Relaxed structures: Mn6Bi2P

In Mn6Bi2P, the spins of the Mn atoms were started parallel, alternating in sign from one plane of Mn to the next, or absent. Indices refer to the conventional cell of the ordered crystal (P-62m). The atoms, the lattice and the sizes of the moments relaxed in each state.

Mn6Bi2P (P-62m), spins ferromagnetic, relaxed in PBEsol (GPAW):
{"group": "P-62m", "cell": {"a": 6.816, "c": 3.374}, "sites": [["Bi", "2c", "1/3", "2/3", 0], ["Mn", "3f", 0, 0.7695, 0], ["Mn", "3g", 0, 0.3469, 0.5], ["P", "1b", 0, 0, 0.5]]}

Mn6Bi2P (P-62m), spins ferromagnetic, relaxed in r2SCAN (VASP) (doubtful):
{"group": "P-62m", "cell": {"a": 6.968, "c": 3.75}, "sites": [["Bi", "2c", "1/3", "2/3", 0], ["Mn", "3f", 0, 0.7845, 0], ["Mn", "3g", 0, 0.354, 0.5], ["P", "1b", 0, 0, 0.5]]}

Mn6Bi2P (P-62m), spins alternating (0001) planes, relaxed in PBEsol (GPAW):
{"group": "P-62m", "cell": {"a": 6.545, "c": 3.781}, "sites": [["Bi", "2c", "1/3", "2/3", 0], ["Mn", "3f", 0, 0.214, 0], ["Mn", "3g", 0, 0.6418, 0.5], ["P", "1b", 0, 0, 0.5]]}

Mn6Bi2P (P-62m), spins alternating (0001) planes, relaxed in r2SCAN (VASP) (doubtful):
{"group": "P-62m", "cell": {"a": 6.901, "c": 3.979}, "sites": [["Bi", "2c", "1/3", "2/3", 0], ["Mn", "3f", 0, 0.7787, 0], ["Mn", "3g", 0, 0.3609, 0.5], ["P", "1b", 0, 0, 0.5]]}

Mn6Bi2P (P-62m), no spin, relaxed in PBEsol (GPAW):
{"group": "P-62m", "cell": {"a": 6.428, "c": 3.565}, "sites": [["Bi", "2c", "1/3", "2/3", 0], ["Mn", "3f", 0, 0.7785, 0], ["Mn", "3g", 0, 0.3468, 0.5], ["P", "1b", 0, 0, 0.5]]}

Mn6Bi2P (P-62m), no spin, relaxed in r2SCAN (VASP):
{"group": "P-62m", "cell": {"a": 6.429, "c": 3.616}, "sites": [["Bi", "2c", "1/3", "2/3", 0], ["Mn", "3f", 0, 0.782, 0], ["Mn", "3g", 0, 0.3443, 0.5], ["P", "1b", 0, 0, 0.5]]}
